Relaxed structures: ZnGeN2

In ZnGeN2, every N atom was replaced by P or As. Each began in the structure of ZnGeN2, and the atoms and the lattice relaxed within its symmetry.

ZnGeP2 (Pna21), relaxed in PBE (GPAW):
{"group": "Pna2_1", "cell": {"a": 6.666, "b": 7.755, "c": 6.369}, "sites": [["Ge", "4a", 0.0778, 0.1264, 0.0001], ["P", "4a", 0.0772, 0.1246, 0.3729], ["P", "4a", 0.0883, 0.6249, 0.3766], ["Zn", "4a", 0.0881, 0.6242, 0.0014]]}

ZnGeAs2 (Pna21), relaxed in PBE (GPAW):
{"group": "Pna2_1", "cell": {"a": 6.975, "b": 8.096, "c": 6.658}, "sites": [["As", "4a", 0.0777, 0.1262, 0.3743], ["As", "4a", 0.0874, 0.623, 0.3753], ["Ge", "4a", 0.0779, 0.1266, 0], ["Zn", "4a", 0.0895, 0.6241, 0.0014]]}
